Relaxed structures: InAlN2

One point defect at a time was put into strained InAlN2: N vacancy (next to 3 Al and 1 In); N interstitial; Li interstitial. The perfect cell has 36 atoms. Its lattice was held, and the atoms relaxed.

InAlN2 (P3m1), under +1.5% of biaxial strain in the (0001) plane (on the ordered crystal's own axes), relaxed in PBE:
{"group": "P3m1", "cell": {"a": 3.386, "c": 5.454}, "sites": [["Al", "1a", 0, 0, 0.4962], ["In", "1b", "1/3", "2/3", 0.9985], ["N", "1a", 0, 0, 0.1516], ["N", "1b", "1/3", "2/3", 0.5938]]}

A neutral N vacancy (next to 3 Al and 1 In) in InAlN2 (P3m1), under +1.5% of biaxial strain in the (0001) plane (on the ordered crystal's own axes), 36-atom cell, spin-polarized, relaxed in PBE:
{"group": "R3m", "cell": {"a": 10.159, "c": 16.362}, "sites": [["Al", "9b", 0.2058, 0.4116, 0.9453], ["Al", "9b", 0.218, 0.109, 0.948], ["Al", "9b", 0.2202, 0.1101, 0.6115], ["In", "3a", 0, 0, 0.1338], ["In", "3a", 0, 0, 0.441], ["In", "3a", 0, 0, 0.7781], ["In", "18c", 0.0003, 0.3348, 0.4437], ["N", "3a", 0, 0, 0.5768], ["N", "3a", 0, 0, 0.9128], ["N", "9b", 0.2142, 0.1071, 0.063], ["N", "9b", 0.2216, 0.1108, 0.7258], ["N", "9b", 0.222, 0.4439, 0.0572], ["N", "18c", 0.0064, 0.3344, 0.5794]]}

A neutral N interstitial in InAlN2 (P3m1), under +1.5% of biaxial strain in the (0001) plane (on the ordered crystal's own axes), 36-atom cell, spin-polarized, relaxed in PBE:
37
Lattice="-5.0796 2.9327 5.4539 -5.0796 -2.9327 -5.4539 0 -5.8655 5.4539" pbc="T T T"
Al -4.864 -2.928 -2.641
N -5.032 -2.913 -0.775
In -1.784 -0.925 -0.245
In -6.757 -3.919 -0.033
In -8.471 -0.99 0.033
In -5.102 -0.963 0.04
In -5.062 -6.869 0.051
In -3.355 -3.912 0.051
N -2.235 -0.665 1.84
N -5.068 -6.876 2.233
N -6.743 -3.927 2.199
N -3.352 -3.904 2.233
N -8.369 -1 2.231
N -5.179 -0.949 2.229
N -1.134 -1.301 2.361
Al -3.431 -5.84 2.715
Al -3.622 0.136 2.745
Al -6.789 -5.882 2.754
Al -1.589 -3.121 2.813
Al -8.418 -2.96 2.766
Al -5.073 -2.91 2.754
Al -6.781 -0.017 2.756
N -6.797 -5.869 4.631
N -3.508 -5.795 4.563
N -8.466 -2.933 4.647
N -5.089 -2.91 4.631
N -6.763 -0.006 4.637
N -3.389 0.001 4.61
N -1.687 -2.984 4.679
In -6.766 -3.914 5.473
In -3.41 -3.898 5.494
In -5.071 -0.967 5.487
N -6.793 -3.899 7.698
N -3.461 -3.839 7.682
N -5.012 -1.05 7.685
Al -5.069 -2.918 8.21
N -5.069 -2.938 10.091

A neutral Li interstitial in InAlN2 (P3m1), under +1.5% of biaxial strain in the (0001) plane (on the ordered crystal's own axes), 36-atom cell, relaxed in PBE:
{"group": "R3m", "cell": {"a": 10.159, "c": 16.362}, "sites": [["Al", "9b", 0.1006, 0.5503, 0.3905], ["Al", "9b", 0.1096, 0.5548, 0.7277], ["Al", "9b", 0.1111, 0.2221, 0.3927], ["In", "9b", 0.218, 0.436, 0.5623], ["In", "9b", 0.2209, 0.4417, 0.892], ["In", "9b", 0.2219, 0.1109, 0.5596], ["Li", "3a", 0, 0, 0.799], ["N", "9b", 0.1073, 0.2147, 0.8397], ["N", "9b", 0.11, 0.2199, 0.5072], ["N", "9b", 0.1111, 0.2222, 0.1754], ["N", "9b", 0.2192, 0.1096, 0.0289], ["N", "9b", 0.2201, 0.1101, 0.6951], ["N", "9b", 0.2216, 0.4433, 0.0271]]}
